Relaxed structures: C10H8N3O6V

In C10H8N3O6V, every N atom was replaced by P or As. Each began in the structure of C10H8N3O6V, and the atoms and the lattice relaxed within its symmetry.

C10H8N3O6V (C2), relaxed in r2SCAN+D3(BJ):
{"group": "C2", "cell": {"a": 9.269, "b": 12.273, "c": 6.354, "beta": 130.74}, "sites": [["C", "2a", 0, 0.0334, 0], ["C", "2b", 0, 0.46, 0.5], ["C", "4c", 0.0435, 0.2886, 0.4456], ["C", "4c", 0.0733, 0.8643, 0.9054], ["C", "4c", 0.0748, 0.9771, 0.8994], ["C", "4c", 0.1501, 0.7849, 0.8201], ["H", "2a", 0, 0.1216, 0], ["H", "2b", 0, 0.5477, 0.5], ["H", "4c", 0.0926, 0.2234, 0.3938], ["H", "4c", 0.1298, 0.4251, 0.3377], ["H", "4c", 0.1347, 0.0184, 0.8211], ["N", "2a", 0, 0.8121, 0], ["N", "4c", 0.0683, 0.3959, 0.414], ["O", "4c", 0.1221, 0.6842, 0.8504], ["O", "4c", 0.1708, 0.567, 0.2575], ["O", "4c", 0.2306, 0.8127, 0.7355], ["V", "2a", 0, 0.6415, 0]]}

C10H8N3O6V (C2), relaxed in rVV10:
{"group": "C2", "cell": {"a": 9.312, "b": 12.295, "c": 6.402, "beta": 130.83}, "sites": [["C", "2a", 0, 0.0347, 0], ["C", "2b", 0, 0.4599, 0.5], ["C", "4c", 0.0438, 0.2876, 0.446], ["C", "4c", 0.0732, 0.8648, 0.9048], ["C", "4c", 0.0745, 0.9782, 0.899], ["C", "4c", 0.1499, 0.7854, 0.8191], ["H", "2a", 0, 0.1234, 0], ["H", "2b", 0, 0.5481, 0.5], ["H", "4c", 0.0934, 0.2219, 0.3951], ["H", "4c", 0.131, 0.4248, 0.3385], ["H", "4c", 0.1342, 0.0197, 0.8204], ["N", "2a", 0, 0.8123, 0], ["N", "4c", 0.069, 0.3954, 0.4146], ["O", "4c", 0.1214, 0.6834, 0.8472], ["O", "4c", 0.1739, 0.5656, 0.2592], ["O", "4c", 0.2315, 0.8134, 0.7352], ["V", "2a", 0, 0.6406, 0]]}

C10H8N3O6V (C2), relaxed in r2SCAN+D3(BJ)-ATM:
{"group": "C2", "cell": {"a": 9.283, "b": 12.323, "c": 6.367, "beta": 130.51}, "sites": [["C", "2a", 0, 0.0322, 0], ["C", "2b", 0, 0.4603, 0.5], ["C", "4c", 0.0437, 0.2897, 0.4459], ["C", "4c", 0.0735, 0.8637, 0.9059], ["C", "4c", 0.0752, 0.9761, 0.9002], ["C", "4c", 0.1501, 0.7847, 0.8204], ["H", "2a", 0, 0.12, 0], ["H", "2b", 0, 0.5477, 0.5], ["H", "4c", 0.0928, 0.2247, 0.3942], ["H", "4c", 0.1299, 0.4256, 0.3382], ["H", "4c", 0.1356, 0.0172, 0.8226], ["N", "2a", 0, 0.8117, 0], ["N", "4c", 0.0686, 0.3965, 0.4145], ["O", "4c", 0.1224, 0.6844, 0.851], ["O", "4c", 0.1695, 0.5675, 0.256], ["O", "4c", 0.2302, 0.8125, 0.7353], ["V", "2a", 0, 0.6418, 0]]}

C10H8P3O6V (C2), unstable to distortion according to a learned potential, relaxed in rVV10:
{"group": "C2", "cell": {"a": 10.277, "b": 11.56, "c": 6.95, "beta": 127.12}, "sites": [["C", "2a", 0, 0.9355, 0], ["C", "2b", 0, 0.0378, 0.5], ["C", "4c", 0.079, 0.2544, 0.5355], ["C", "4c", 0.146, 0.989, 0.0668], ["C", "4c", 0.1651, 0.1096, 0.0795], ["C", "4c", 0.2105, 0.6998, 0.8426], ["H", "2a", 0, 0.8412, 0], ["H", "2b", 0, 0.9435, 0.5], ["H", "4c", 0.0366, 0.5963, 0.7768], ["H", "4c", 0.1458, 0.3338, 0.5645], ["H", "4c", 0.2457, 0.9328, 0.111], ["O", "4c", 0.0044, 0.4652, 0.2006], ["O", "4c", 0.0599, 0.6807, 0.7629], ["O", "4c", 0.2497, 0.3061, 0.1565], ["P", "2a", 0, 0.188, 0], ["P", "4c", 0.1705, 0.1164, 0.5791], ["V", "2a", 0, 0.3863, 0]]}

C10H8P3O6V (C2), unstable to distortion according to a learned potential, relaxed in r2SCAN+D3(BJ)-ATM:
{"group": "C2", "cell": {"a": 10.271, "b": 11.455, "c": 6.879, "beta": 125.56}, "sites": [["C", "2a", 0, 0.9345, 0], ["C", "2b", 0, 0.0384, 0.5], ["C", "4c", 0.0777, 0.255, 0.5339], ["C", "4c", 0.143, 0.9882, 0.0629], ["C", "4c", 0.1611, 0.1092, 0.0744], ["C", "4c", 0.2169, 0.7, 0.8485], ["H", "2a", 0, 0.84, 0], ["H", "2b", 0, 0.9439, 0.5], ["H", "4c", 0.0468, 0.5968, 0.7861], ["H", "4c", 0.1428, 0.3349, 0.5615], ["H", "4c", 0.2407, 0.9319, 0.1049], ["O", "4c", 0.0023, 0.4653, 0.8066], ["O", "4c", 0.0702, 0.6808, 0.772], ["O", "4c", 0.243, 0.3056, 0.1512], ["P", "2a", 0, 0.1874, 0], ["P", "4c", 0.1667, 0.1172, 0.5751], ["V", "2a", 0, 0.3864, 0]]}

C10H8As3O6V (C2), unstable to distortion according to a learned potential, relaxed in rVV10:
{"group": "C2", "cell": {"a": 10.045, "b": 13.833, "c": 6.788, "beta": 129.48}, "sites": [["As", "2a", 0, 0.8026, 0], ["As", "4c", 0.0812, 0.4072, 0.3669], ["C", "2a", 0, 0.0139, 0], ["C", "2b", 0, 0.4815, 0.5], ["C", "4c", 0.0484, 0.2814, 0.4638], ["C", "4c", 0.0825, 0.9712, 0.9096], ["C", "4c", 0.0937, 0.8705, 0.8924], ["C", "4c", 0.1566, 0.7875, 0.8167], ["H", "2a", 0, 0.0928, 0], ["H", "2b", 0, 0.5605, 0.5], ["H", "4c", 0.0905, 0.2171, 0.4236], ["H", "4c", 0.1374, 0.0211, 0.8527], ["H", "4c", 0.2292, 0.9283, 0.4781], ["O", "4c", 0.1201, 0.6983, 0.8497], ["O", "4c", 0.1632, 0.5737, 0.2411], ["O", "4c", 0.2342, 0.8, 0.7337], ["V", "2a", 0, 0.6359, 0]]}

C10H8As3O6V (C2), unstable to distortion according to a learned potential, relaxed in r2SCAN+D3(BJ)-ATM:
{"group": "C2", "cell": {"a": 10.077, "b": 14.313, "c": 6.539, "beta": 129.12}, "sites": [["As", "2a", 0, 0.8005, 0], ["As", "4c", 0.0773, 0.4113, 0.362], ["C", "2a", 0, 0.0033, 0], ["C", "2b", 0, 0.4829, 0.5], ["C", "4c", 0.047, 0.2918, 0.4603], ["C", "4c", 0.0813, 0.9621, 0.9061], ["C", "4c", 0.0927, 0.8652, 0.8903], ["C", "4c", 0.1566, 0.7852, 0.8135], ["H", "2a", 0, 0.079, 0], ["H", "2b", 0, 0.5586, 0.5], ["H", "4c", 0.0872, 0.2301, 0.4167], ["H", "4c", 0.1352, 0.01, 0.8466], ["H", "4c", 0.2399, 0.9317, 0.5021], ["O", "4c", 0.1223, 0.7007, 0.8512], ["O", "4c", 0.1568, 0.5809, 0.2471], ["O", "4c", 0.232, 0.7982, 0.7262], ["V", "2a", 0, 0.6407, 0]]}
